Relaxed structures: Na4TiO4

One point defect at a time was put into Na4TiO4: O vacancy (site 3 of 4); Na vacancy (site 2 of 4). The perfect cell has 36 atoms. Its lattice was held, and the atoms relaxed.

Na4TiO4 (P-1), relaxed in r2SCAN+rVV10:
{"group": "P-1", "cell": {"a": 5.705, "b": 5.717, "c": 8.615, "alpha": 81.66, "beta": 71.48, "gamma": 68.31}, "sites": [["Na", "2i", 0.0213, 0.2663, 0.4346], ["Na", "2i", 0.1093, 0.7278, 0.1846], ["Na", "2i", 0.2581, 0.2429, 0.0118], ["Na", "2i", 0.4456, 0.2417, 0.6022], ["O", "2i", 0.1348, 0.5253, 0.8047], ["O", "2i", 0.2052, 0.9764, 0.6224], ["O", "2i", 0.3329, 0.4731, 0.3648], ["O", "2i", 0.3498, 0.8429, 0.9376], ["Ti", "2i", 0.342, 0.7197, 0.7578]]}

A neutral O vacancy (site 3 of 4) in Na4TiO4 (P-1), 36-atom cell, relaxed in r2SCAN:
35
Lattice="-3.6054 5.3373 -0.0059 2.9806 -0.2519 -8.2002 -7.849 -5.3288 0.0031" pbc="T T T"
Na -6.422 1.043 -8.072
Na -0.711 1.062 -8.111
O -4.187 0.54 -7.753
O 1.482 0.634 -7.695
Na -2.191 -1.647 -6.765
Na -7.911 -1.64 -6.675
O -4.122 -2.987 -6.596
O -1.992 2.357 -6.581
Ti -3.358 1.206 -6.314
Ti -5.581 -4.013 -6.212
O -6.701 -2.969 -5.204
O -8.57 -0.011 -5.114
O -2.854 -0.021 -5.076
Na -4.735 -1.422 -4.949
Na -2.548 3.926 -4.922
Na -6.637 1.251 -4.641
Na -0.869 1.282 -4.619
Na -7.61 -1.523 -3.565
Na -1.931 -1.457 -3.46
Na -5.886 -4.132 -3.264
Na -3.74 1.146 -3.198
O -5.667 -0.229 -3.098
O 0.086 -0.222 -3.08
O -3.924 -2.606 -3.017
O -1.785 2.729 -2.964
Ti -5.033 -1.555 -2.003
Ti -2.912 3.785 -1.978
O -6.477 -2.589 -1.579
Na -6.287 1.417 -1.556
O -4.386 2.768 -1.606
Na -0.532 1.404 -1.499
O -4.186 -0.82 -0.587
O -9.98 -0.842 -0.503
Na -7.784 -1.33 -0.116
Na -2.029 -1.277 -0.06

A neutral O vacancy (site 3 of 4) in Na4TiO4 (P-1), 36-atom cell, relaxed in PBEsol:
35
Lattice="-3.609 5.3444 -0.0079 2.9797 -0.2517 -8.2126 -7.8531 -5.3333 0.001" pbc="T T T"
Na -6.437 1.045 -8.093
Na -0.708 1.061 -8.125
O -4.199 0.551 -7.756
O 1.485 0.631 -7.702
Na -2.175 -1.66 -6.777
Na -7.913 -1.635 -6.697
O -4.126 -2.994 -6.608
O -2.007 2.357 -6.596
Ti -3.36 1.205 -6.326
Ti -5.585 -4.018 -6.223
O -6.709 -2.974 -5.223
O -8.579 -0.007 -5.128
O -2.86 -0.016 -5.093
Na -4.738 -1.427 -4.958
Na -2.56 3.936 -4.931
Na -6.637 1.253 -4.659
Na -0.867 1.281 -4.63
Na -7.617 -1.519 -3.571
Na -1.934 -1.454 -3.458
Na -5.889 -4.134 -3.271
Na -3.751 1.16 -3.21
O -5.67 -0.229 -3.102
O 0.084 -0.221 -3.078
O -3.925 -2.604 -3.018
O -1.789 2.738 -2.97
Ti -5.037 -1.554 -2.008
Ti -2.914 3.792 -1.983
O -6.48 -2.588 -1.583
Na -6.296 1.42 -1.554
O -4.385 2.776 -1.604
Na -0.543 1.409 -1.498
O -4.192 -0.821 -0.592
O -9.981 -0.844 -0.514
Na -7.785 -1.329 -0.113
Na -2.034 -1.278 -0.064

A neutral O vacancy (site 3 of 4) in Na4TiO4 (P-1), 36-atom cell, relaxed in r2SCAN+rVV10:
35
Lattice="-3.5895 5.3137 -0.0008 2.9697 -0.2571 -8.1646 -7.8203 -5.3092 -0.0009" pbc="T T T"
Na -0.708 1.055 -8.065
Na -6.392 1.033 -8.029
O -4.166 0.52 -7.72
O 1.476 0.622 -7.662
Na -2.194 -1.633 -6.746
O -4.102 -2.976 -6.57
Na -7.883 -1.633 -6.646
O -1.98 2.346 -6.547
Ti -3.348 1.199 -6.282
Ti -5.56 -4.001 -6.185
O -6.678 -2.957 -5.179
O -8.532 -0.02 -5.083
O -2.845 -0.025 -5.045
Na -4.724 -1.416 -4.935
Na -2.536 3.909 -4.899
Na -6.603 1.243 -4.625
Na -0.862 1.272 -4.601
Na -7.582 -1.525 -3.545
Na -1.921 -1.464 -3.454
Na -5.856 -4.126 -3.244
Na -3.712 1.124 -3.165
O -5.649 -0.231 -3.092
O 0.084 -0.224 -3.076
O -3.907 -2.605 -3.011
O -1.774 2.706 -2.948
Ti -5.014 -1.553 -1.998
Ti -2.9 3.764 -1.966
O -6.456 -2.587 -1.571
O -4.373 2.75 -1.593
Na -6.26 1.401 -1.549
Na -0.525 1.386 -1.49
O -4.167 -0.807 -0.588
O -9.944 -0.832 -0.499
Na -7.761 -1.332 -0.123
Na -2.023 -1.272 -0.065

A neutral Na vacancy (site 2 of 4) in Na4TiO4 (P-1), 36-atom cell, spin-polarized, relaxed in r2SCAN:
35
Lattice="-3.6054 5.3373 -0.0059 2.9806 -0.2519 -8.2002 -7.849 -5.3288 0.0031" pbc="T T T"
Na -6.383 1.178 -8.074
Na -0.763 1.052 -8.05
O 1.402 0.537 -7.665
O -4.2 0.681 -7.685
Na -7.93 -1.629 -6.688
O -4.203 -3.097 -6.644
O -1.994 2.353 -6.543
Ti -5.653 -4.082 -6.201
Ti -3.417 1.307 -6.186
O -6.753 -3.004 -5.208
Na -4.623 -1.486 -5.072
O -8.633 -0.059 -5.094
O -4.515 2.271 -5.06
O -2.858 0.037 -4.986
Na -2.626 3.884 -4.87
Na -6.619 1.262 -4.746
Na -0.878 1.286 -4.546
Na -7.643 -1.531 -3.592
Na -1.886 -1.553 -3.532
Na -5.888 -4.157 -3.252
O -5.685 -0.283 -3.303
O -3.924 -2.683 -3.1
O 0.084 -0.218 -3.037
Na -3.706 1.103 -3.045
O -1.801 2.732 -2.922
Ti -5.007 -1.542 -2.166
Ti -2.902 3.804 -1.925
O -6.455 -2.522 -1.594
Na -6.255 1.357 -1.601
O -4.376 2.789 -1.534
Na -0.541 1.433 -1.426
O -4.059 -0.579 -0.993
O -9.906 -0.8 -0.486
Na -2.12 -1.315 -0.097
Na -7.625 -1.25 -0.036

A neutral Na vacancy (site 2 of 4) in Na4TiO4 (P-1), 36-atom cell, spin-polarized, relaxed in PBEsol:
35
Lattice="-3.609 5.3444 -0.0079 2.9797 -0.2517 -8.2126 -7.8531 -5.3333 0.001" pbc="T T T"
Na -6.373 1.199 -8.077
Na -0.786 1.04 -8.049
O 1.39 0.529 -7.667
O -4.2 0.691 -7.69
O -4.225 -3.098 -6.672
Na -7.935 -1.633 -6.708
O -1.991 2.36 -6.544
Ti -5.663 -4.089 -6.213
Ti -3.423 1.315 -6.174
O -6.762 -3.014 -5.22
Na -4.6 -1.477 -5.09
O -8.636 -0.053 -5.111
O -4.519 2.289 -5.087
O -2.847 0.037 -5.004
Na -2.641 3.889 -4.886
Na -6.608 1.273 -4.769
Na -0.887 1.278 -4.558
Na -1.881 -1.55 -3.569
Na -7.652 -1.531 -3.606
Na -5.888 -4.166 -3.258
O -5.694 -0.288 -3.309
O -3.926 -2.685 -3.106
Na -3.722 1.121 -3.09
O 0.088 -0.22 -3.033
O -1.796 2.744 -2.914
Ti -5.013 -1.547 -2.176
Ti -2.905 3.809 -1.925
O -6.457 -2.525 -1.597
Na -6.268 1.363 -1.597
O -4.375 2.792 -1.532
Na -0.548 1.429 -1.415
O -4.077 -0.596 -0.986
O -9.916 -0.791 -0.492
Na -2.134 -1.333 -0.082
Na -7.624 -1.235 -0.039

A neutral Na vacancy (site 2 of 4) in Na4TiO4 (P-1), 36-atom cell, spin-polarized, relaxed in r2SCAN+rVV10:
35
Lattice="-3.5895 5.3137 -0.0008 2.9697 -0.2571 -8.1646 -7.8203 -5.3092 -0.0009" pbc="T T T"
Na -0.763 1.041 -8.003
Na -6.352 1.168 -8.037
O -4.179 0.672 -7.657
O 1.395 0.522 -7.631
Na -7.899 -1.623 -6.66
O -4.18 -3.087 -6.622
O -1.977 2.341 -6.506
Ti -5.63 -4.07 -6.177
Ti -3.402 1.296 -6.154
O -6.724 -2.989 -5.183
Na -4.609 -1.481 -5.058
O -8.595 -0.067 -5.063
O -2.842 0.025 -4.96
O -4.497 2.264 -5.035
Na -2.623 3.869 -4.852
Na -6.587 1.255 -4.732
Na -0.872 1.278 -4.529
Na -7.618 -1.533 -3.572
Na -1.881 -1.552 -3.515
O -5.662 -0.285 -3.298
Na -5.861 -4.152 -3.233
O -3.908 -2.685 -3.089
O 0.08 -0.217 -3.029
Na -3.684 1.091 -3.027
O -1.794 2.711 -2.908
Ti -4.99 -1.543 -2.159
Ti -2.89 3.784 -1.911
O -6.441 -2.518 -1.593
Na -6.225 1.338 -1.595
O -4.365 2.771 -1.522
Na -0.538 1.419 -1.416
O -4.05 -0.573 -0.986
O -9.864 -0.793 -0.481
Na -2.122 -1.319 -0.093
Na -7.596 -1.243 -0.041
